Relaxed structures: Hf2Ti2CN3

In Hf2Ti2CN3, every Hf atom was replaced by V, Mo or Ta. Each began in the structure of Hf2Ti2CN3, and the atoms and the lattice relaxed within its symmetry.

Hf2Ti2CN3 (Pmm2), relaxed in PBE (GPAW):
{"group": "Pmm2", "cell": {"a": 3.14, "b": 4.464, "c": 6.262}, "sites": [["C", "1b", 0, 0.5, 0.4928], ["Hf", "1a", 0, 0, 0.49], ["Hf", "1d", 0.5, 0.5, 0.7535], ["N", "1b", 0, 0.5, 0.0074], ["N", "1c", 0.5, 0, 0.2396], ["N", "1c", 0.5, 0, 0.7582], ["Ti", "1a", 0, 0, 0.0093], ["Ti", "1d", 0.5, 0.5, 0.2491]]}

Ta2Ti2CN3 (Pmm2), held on the lattice of Hf2Ti2CN3, relaxed in PBE (GPAW):
{"group": "Pmm2", "cell": {"a": 3.14, "b": 4.464, "c": 6.262}, "sites": [["C", "1b", 0, 0.5, 0.495], ["N", "1b", 0, 0.5, 0.0005], ["N", "1c", 0.5, 0, 0.2452], ["N", "1c", 0.5, 0, 0.7542], ["Ta", "1a", 0, 0, 0.4917], ["Ta", "1d", 0.5, 0.5, 0.7442], ["Ti", "1a", 0, 0, 0.0132], ["Ti", "1d", 0.5, 0.5, 0.2559]]}
